Relaxed structures: InAlS3

In InAlS3, one Al atom in 6 was replaced by Zn, Ga or Hg. All runs used one cell of 30 atoms, in which the atoms and the lattice relaxed.

Zn substituting for Al in InAlS3 (R-3), 1 in 6, spin-polarized, relaxed in PBE (VASP):
30
Lattice="-3.1767 5.5022 0 3.1767 5.5022 0 0 0 -17.3559" pbc="T T T"
Al 0 3.668 -17.167
S 0.833 5.614 -15.986
S -1.908 7.476 -15.986
S 1.075 8.918 -15.986
In 0 0 -14.963
In 0 7.336 -13.965
S -0.833 1.723 -12.944
S 2.101 3.919 -12.944
S -1.268 5.362 -12.944
Al 0 3.668 -11.752
Al 0 0 -11.407
S 0.833 1.94 -10.227
S -1.913 3.811 -10.227
S 1.08 5.253 -10.227
In 0 7.336 -9.172
In 0 3.668 -8.196
S -1.011 5.768 -7.171
S 1.863 7.245 -7.171
S -0.853 8.996 -7.171
Zn 0 0 -6.069
Al 0 7.336 -5.582
S 1.238 5.651 -4.373
S -2.079 7.107 -4.373
S 0.841 9.252 -4.373
In 0 3.668 -3.364
In 0 0 -2.427
S -1.067 2.073 -1.333
S 1.915 3.542 -1.333
S -0.848 5.39 -1.333
Al 0 7.336 -0.172

Ga substituting for Al in InAlS3 (R-3), 1 in 6, relaxed in PBE (VASP):
30
Lattice="-3.1777 5.5039 0 3.1777 5.5039 0 0 0 -17.3232" pbc="T T T"
Al 0 3.669 -17.142
S 0.832 5.616 -15.957
S -1.908 7.48 -15.957
S 1.076 8.92 -15.957
In 0 0 -14.941
In 0 7.339 -13.941
S -0.833 1.723 -12.915
S 2.102 3.921 -12.915
S -1.269 5.364 -12.915
Al 0 3.669 -11.734
Al 0 0 -11.387
S 0.831 1.944 -10.197
S -1.91 3.812 -10.197
S 1.079 5.252 -10.197
In 0 7.339 -9.178
In 0 3.669 -8.186
S -1.036 5.764 -7.148
S 1.882 7.229 -7.148
S -0.846 9.023 -7.148
Ga 0 0 -5.995
Al 0 7.339 -5.571
S 1.253 5.649 -4.384
S -2.09 7.099 -4.384
S 0.837 9.268 -4.384
In 0 3.669 -3.366
In 0 0 -2.392
S -1.073 2.082 -1.347
S 1.911 3.534 -1.347
S -0.838 5.392 -1.347
Al 0 7.339 -0.171

Hg substituting for Al in InAlS3 (R-3), 1 in 6, spin-polarized, relaxed in PBE (VASP):
30
Lattice="-3.2007 5.5438 0 3.2007 5.5438 0 0 0 -17.4347" pbc="T T T"
Al 0 3.696 -17.22
S 0.837 5.661 -16.044
S -1.918 7.532 -16.044
S 1.081 8.982 -16.044
In 0 0 -15.054
In 0 7.392 -14.04
S -0.842 1.734 -13.019
S 2.12 3.947 -13.019
S -1.278 5.406 -13.019
Al 0 3.696 -11.847
Al 0 0 -11.505
S 0.833 1.95 -10.309
S -1.928 3.848 -10.309
S 1.095 5.29 -10.309
In 0 7.392 -9.302
In 0 3.696 -8.325
S -0.868 5.825 -7.24
S 1.791 7.423 -7.24
S -0.922 8.927 -7.24
Hg 0 0 -6.195
Al 0 7.392 -5.52
S 1.195 5.708 -4.307
S -2.056 7.198 -4.307
S 0.86 9.269 -4.307
In 0 3.696 -3.305
In 0 0 -2.411
S -1.063 2.079 -1.296
S 1.931 3.584 -1.296
S -0.869 5.424 -1.296
Al 0 7.392 -0.156
